Hexagonal ScTaCo4Ga2 from first principles

ScTaCo4Ga2 was modelled from ScZrNi4Ga2 (P-6m2) by replacing Zr by Ta, then replacing Ni by Co.

Method
r2SCAN: meta-GGA DFT (our DFT code), gave the structure
HSE06: hybrid DFT (our DFT code), relaxed for itself
PBEsol: plane-wave DFT (our DFT code), relaxed for itself
MACE-MPA-0: machine-learned potential, relaxed for itself

Computing times, on virtual CPUs of a shared AMD EPYC server
Method | k-points | One run
r2SCAN (our DFT code) | 11×11×5 | 2 min on 1 CPU
r2SCAN (GPAW) | 11×11×5 | not given
PBEsol (our DFT code) | 11×11×5 | 90 s on 1 CPU
r2SCAN (our DFT code, second run) | 11×11×5 | 76 s on 1 CPU
HSE06 (our DFT code) | 9×9×4 | 81 s on 12 CPUs
HISS (our DFT code) | 9×9×4 | 59 s on 12 CPUs
MACE-MPA-0 | n/a | under 1 s on 1 CPU
PBEsol+DMFT (w2dynamics) | 14×14×6 | not given
One run is the wall time to compute the 8-atom cell from scratch, at fixed geometry with those k-points, plus any analysis of its bands, orbitals and charges, which differs between methods. DMFT's k-points and times are for primitive cells, which can have fewer atoms, and one run covers its bands and all the iterations of its loop.

r2SCAN tends to overstate a metal's moments. HSE06 tends to make a metal's bands too wide and its moments too large, so a GGA is often nearer to measurement. The density of states is a broadened average over interpolated bands, and can be 20% or more from the value at the Fermi level itself. Bulk ScTaCo4Ga2 was computed with parallel spins. At its relaxed geometry under PBEsol, one antiparallel start ends within 15 meV per magnetic atom, so the true order is left open. That test may not hold for r2SCAN, which finds much larger moments.

Structure
The crystal is hexagonal, P-6m2 (No. 187), with a = 4.089 Å, c = 7.717 Å. Its sites are Sc 1e (2/3, 1/3, 0); Co 2i (2/3, 1/3, 0.353), 2g (0, 0, 0.161); Ga 2h (1/3, 2/3, 0.255); Ta 1b (0, 0, 1/2).

Properties
Property | r2SCAN | HSE06 | PBEsol | MACE-MPA-0
Formation energy (eV/atom) | −0.228 | n/a | −0.318 | −0.305
Spin moment per atom (μB) | 0.49 | 0.64 | 0.08 | n/a
Volume per atom (Å³) | 13.97 | n/a | 13.36 | 14.01
Bulk modulus (GPa) | n/a | n/a | n/a | 153
Density of states at E_F (states/eV per atom) | 0.76 | 0.52 | 0.99 | n/a

It has no band gap in r2SCAN. It has none in HSE06 or HISS either. The hybrid HISS in our DFT code disagrees on the spin moment per atom, giving 0.85 μB. Dynamical mean-field theory (PBEsol+DMFT in w2dynamics; U = 7.3 eV and J = 0.88 eV on Co d) describes the paramagnet at 600 K. Such results depend on U and J. The paramagnet is a Fermi liquid. It has a mass enhancement of 1.5 and no large unscreened d moment.

Stability
At 0 K, MACE-MPA-0 finds no imaginary vibration in a supercell of 32 atoms.